Relaxed structures: C6H8N2O2S

In C6H8N2O2S, every S atom was replaced by Se or Te. Each began in the structure of C6H8N2O2S, and the atoms and the lattice relaxed within its symmetry.

C6H8N2O2S (P21/c), relaxed in rVV10:
{"group": "P2_1/c", "cell": {"a": 7.72, "b": 12.817, "c": 7.541, "beta": 104.23}, "sites": [["C", "4e", 0.0468, 0.5009, 0.7733], ["C", "4e", 0.0826, 0.2029, 0.7083], ["C", "4e", 0.0838, 0.6762, 0.9015], ["C", "4e", 0.1186, 0.0276, 0.8368], ["C", "4e", 0.1514, 0.574, 0.8942], ["C", "4e", 0.1837, 0.1295, 0.8291], ["H", "4e", 0.0987, 0.0778, 0.2688], ["H", "4e", 0.136, 0.2192, 0.2004], ["H", "4e", 0.1623, 0.7338, 0.9943], ["H", "4e", 0.196, 0.5305, 0.4283], ["H", "4e", 0.3462, 0.0319, 0.5082], ["H", "4e", 0.3808, 0.5904, 0.1045], ["H", "4e", 0.4359, 0.5542, 0.6579], ["H", "4e", 0.4726, 0.6694, 0.7733], ["N", "4e", 0.317, 0.5455, 0.9967], ["N", "4e", 0.4466, 0.634, 0.6465], ["O", "4e", 0.4041, 0.2232, 0.4856], ["O", "4e", 0.4375, 0.0975, 0.1276], ["S", "4e", 0.3974, 0.1631, 0.9626]]}

C6H8N2O2Se (P21/c), held on the lattice of C6H8N2O2S, relaxed in rVV10:
{"group": "P2_1/c", "cell": {"a": 7.719, "b": 12.824, "c": 7.535, "beta": 104.2}, "sites": [["C", "4e", 0.0527, 0.006, 0.2757], ["C", "4e", 0.0705, 0.1973, 0.6949], ["C", "4e", 0.0939, 0.6676, 0.9146], ["C", "4e", 0.111, 0.0231, 0.8338], ["C", "4e", 0.1577, 0.5646, 0.9023], ["C", "4e", 0.17, 0.1254, 0.8191], ["H", "4e", 0.1032, 0.0847, 0.2684], ["H", "4e", 0.1219, 0.2247, 0.1838], ["H", "4e", 0.1738, 0.7231, 0.0106], ["H", "4e", 0.1903, 0.5327, 0.4283], ["H", "4e", 0.3501, 0.0444, 0.5049], ["H", "4e", 0.3878, 0.5762, 0.1136], ["H", "4e", 0.4098, 0.5566, 0.657], ["H", "4e", 0.4501, 0.669, 0.7748], ["N", "4e", 0.3179, 0.5325, 0.0066], ["N", "4e", 0.4118, 0.6373, 0.6439], ["O", "4e", 0.4071, 0.209, 0.4976], ["O", "4e", 0.4462, 0.0886, 0.1489], ["Se", "4e", 0.4015, 0.1633, 0.9633]]}
